Relaxed structures: VPd2Cu

The outermost plane of Cu on both faces of a (110) film of VPd2Cu was replaced by Li, Ni or Au. The film has 16 atoms in its cell. They relaxed, at the in-plane lattice that an earlier step gave it.

A (110) film of VPd2Cu, about 8 Å thick, relaxed in PBEsol:
16
Lattice="7.233 0 0 0 3.8391 0 0 0 18.7586" pbc="T T F"
Pd 1.644 0 6.46
Pd 5.589 0 6.46
Cu 3.617 1.92 6.479
V 0 1.92 6.862
Cu 3.617 0 8.215
Pd 1.922 1.92 8.418
Pd 5.311 1.92 8.418
V 0 0 8.536
V 0 1.92 10.222
Pd 1.922 0 10.341
Pd 5.311 0 10.341
Cu 3.617 1.92 10.543
V 0 0 11.897
Cu 3.617 0 12.28
Pd 1.644 1.92 12.299
Pd 5.589 1.92 12.299

A (110) film of VPd2Cu, about 8 Å thick, relaxed in r2SCAN:
16
Lattice="7.233 0 0 0 3.8391 0 0 0 18.7586" pbc="T T F"
Pd 1.621 0 6.407
Pd 5.612 0 6.407
Cu 3.617 1.92 6.424
V 0 1.92 6.873
Cu 3.617 0 8.15
Pd 1.949 1.92 8.405
Pd 5.284 1.92 8.405
V 0 0 8.545
V 0 1.92 10.214
Pd 1.949 0 10.353
Pd 5.284 0 10.353
Cu 3.617 1.92 10.609
V 0 0 11.886
Cu 3.617 0 12.335
Pd 1.621 1.92 12.352
Pd 5.612 1.92 12.352

A (110) film of VPd2Cu, about 8 Å thick, with Li for the outermost Cu, relaxed in PBEsol:
16
Lattice="7.233 0 0 0 3.8391 0 0 0 18.8393" pbc="T T F"
Li 3.617 1.92 6.207
Pd 1.473 0 6.523
Pd 5.76 0 6.523
V 0 1.92 7.148
Cu 3.617 0 8.038
Pd 2.076 1.92 8.451
Pd 5.157 1.92 8.451
V 0 0 8.708
V 0 1.92 10.132
Pd 2.076 0 10.388
Pd 5.157 0 10.388
Cu 3.617 1.92 10.801
V 0 0 11.691
Pd 1.473 1.92 12.316
Pd 5.76 1.92 12.316
Li 3.617 0 12.632

A (110) film of VPd2Cu, about 8 Å thick, with Li for the outermost Cu, relaxed in r2SCAN:
16
Lattice="7.233 0 0 0 3.8391 0 0 0 18.8393" pbc="T T F"
Li 3.617 1.92 6.161
Pd 1.47 0 6.471
Pd 5.763 0 6.471
V 0 1.92 7.127
Cu 3.617 0 7.977
Pd 2.081 1.92 8.438
Pd 5.152 1.92 8.438
V 0 0 8.696
V 0 1.92 10.144
Pd 2.081 0 10.402
Pd 5.152 0 10.402
Cu 3.617 1.92 10.862
V 0 0 11.712
Pd 1.47 1.92 12.369
Pd 5.763 1.92 12.369
Li 3.617 0 12.679

A (110) film of VPd2Cu, about 8 Å thick, with Ni for the outermost Cu, spin-polarized, relaxed in PBEsol:
16
Lattice="7.233 0 0 0 3.8391 0 0 0 18.8393" pbc="T T F"
Pd 1.786 0 6.546
Pd 5.447 0 6.546
Ni 3.617 1.92 6.65
V 0 1.92 6.691
Cu 3.617 0 8.406
Pd 1.828 1.92 8.448
Pd 5.405 1.92 8.448
V 0 0 8.492
V 0 1.92 10.347
Pd 1.828 0 10.392
Pd 5.405 0 10.392
Cu 3.617 1.92 10.433
V 0 0 12.148
Ni 3.617 0 12.189
Pd 1.786 1.92 12.293
Pd 5.447 1.92 12.293

A (110) film of VPd2Cu, about 8 Å thick, with Ni for the outermost Cu, spin-polarized, relaxed in r2SCAN (doubtful):
16
Lattice="7.233 0 0 0 3.8391 0 0 0 18.8393" pbc="T T F"
Pd 1.843 0 6.486
Pd 5.39 0 6.486
Ni 3.617 1.92 6.531
V 0 1.92 6.565
Cu 3.617 0 8.415
Pd 1.837 1.92 8.429
Pd 5.396 1.92 8.429
V 0 0 8.491
V 0 1.92 10.349
Pd 1.837 0 10.41
Pd 5.396 0 10.41
Cu 3.617 1.92 10.425
V 0 0 12.274
Ni 3.617 0 12.308
Pd 1.843 1.92 12.354
Pd 5.39 1.92 12.354

A (110) film of VPd2Cu, about 8 Å thick, with Au for the outermost Cu, relaxed in PBEsol:
16
Lattice="7.233 0 0 0 3.8391 0 0 0 18.8393" pbc="T T F"
Au 3.617 1.92 6.257
Pd 1.575 0 6.467
Pd 5.658 0 6.467
V 0 1.92 6.902
Cu 3.617 0 8.25
Pd 1.917 1.92 8.459
Pd 5.316 1.92 8.459
V 0 0 8.596
V 0 1.92 10.244
Pd 1.917 0 10.381
Pd 5.316 0 10.381
Cu 3.617 1.92 10.59
V 0 0 11.937
Pd 1.575 1.92 12.372
Pd 5.658 1.92 12.372
Au 3.617 0 12.583

A (110) film of VPd2Cu, about 8 Å thick, with Au for the outermost Cu, relaxed in r2SCAN:
16
Lattice="7.233 0 0 0 3.8391 0 0 0 18.8393" pbc="T T F"
Au 3.617 1.92 6.178
Pd 1.551 0 6.413
Pd 5.682 0 6.413
V 0 1.92 6.921
Cu 3.617 0 8.186
Pd 1.947 1.92 8.447
Pd 5.286 1.92 8.447
V 0 0 8.605
V 0 1.92 10.234
Pd 1.947 0 10.393
Pd 5.286 0 10.393
Cu 3.617 1.92 10.654
V 0 0 11.918
Pd 1.551 1.92 12.426
Pd 5.682 1.92 12.426
Au 3.617 0 12.661
